V2AuAl4 (Cmcm)

The starting structure is that of Hf2CuSi4 (Cmcm), with Hf replaced by V, Si replaced by Al, and Cu replaced by Au.

Method
VASP relaxed the atoms and the lattice in PBE, with PBE PAW potentials (Al, V_pv, Au), a 520 eV cutoff, Gaussian smearing of 0.1 eV and 7×7×7 k-points along the computed cell's own vectors. The spins are collinear and spin–orbit coupling is left out, so no moment has an orbital part. An atom's moment is the part within a sphere round it, so the atoms' moments needn't add up to the cell's. In a test, a search of spin orders like the one below ended with antiparallel spins for three in four known antiferromagnets, and with parallel ones for seven in eight ferromagnets.

Computing times, on virtual CPUs of a shared Intel Xeon server
Method | k-points | Work | Runs | Total CPU time
PBE (VASP) | 7×7×7 | 1 cell of 14 atoms, relaxed | 9 | 11 h
A total includes any relaxation, mostly from another method's geometry, and further runs for band edges, spin states, other properties or references, whose cells and meshes can differ.

The PBE formation energy is against the pure elements, each relaxed by the same method, and has no fitted corrections. In a test on known compounds, such values lay typically 0.05 eV per atom from measured enthalpies, and over 0.18 in one case of ten. It doesn't show whether the crystal is stable against other compounds.

Structure
The crystal is orthorhombic (Cmcm). Its 14-atom cell in extended XYZ format, in Å:
14
Lattice="0 0 -3.7846 -3.8473 0 0 -1.9236 14.6879 0" pbc="T T T"
Al -3.847 13.728 -2.838
Al -1.924 0.96 -0.946
Al -1.924 3.138 -2.838
Al -3.847 11.55 -0.946
Al -1.924 11.556 -2.838
Al -3.847 3.132 -0.946
Al -3.847 5.308 -2.838
Al -1.924 9.38 -0.946
V -3.847 1.057 -2.838
V -1.924 13.631 -0.946
V -3.847 9.518 -2.838
V -1.924 5.17 -0.946
Au -1.924 7.375 -2.838
Au -3.847 7.313 -0.946

Spin moments in μB, in the same order of atoms:
PBE: 0.00 0.00 0.00 0.00 0.00 0.00 0.00 0.00 0.00 0.00 0.00 0.00 0.00 0.00

Results
Net spin moment of the 14-atom cell: PBE gives 0.00 μB
Formation energy: PBE gives −0.168 eV/atom
Volume: PBE gives 15.28 Å³ per atom

In PBE the state given has no atom with a moment of 0.1 μB or more, and no gap or one of under 0.1 eV. Its spins started with sizes of 2.5 μB on V. The crystal was first relaxed from a start with parallel spins, and two other patterns of signs were then tried at that geometry. The first state is the one given. The nearest other had antiparallel spins that cancel, and lay within 1 meV per atom of V of it, above or below. So small a difference leaves the true order open. The relaxation kept the symmetry of the atoms and their starting spins. Any distortions of under 0.02 Å were then averaged out.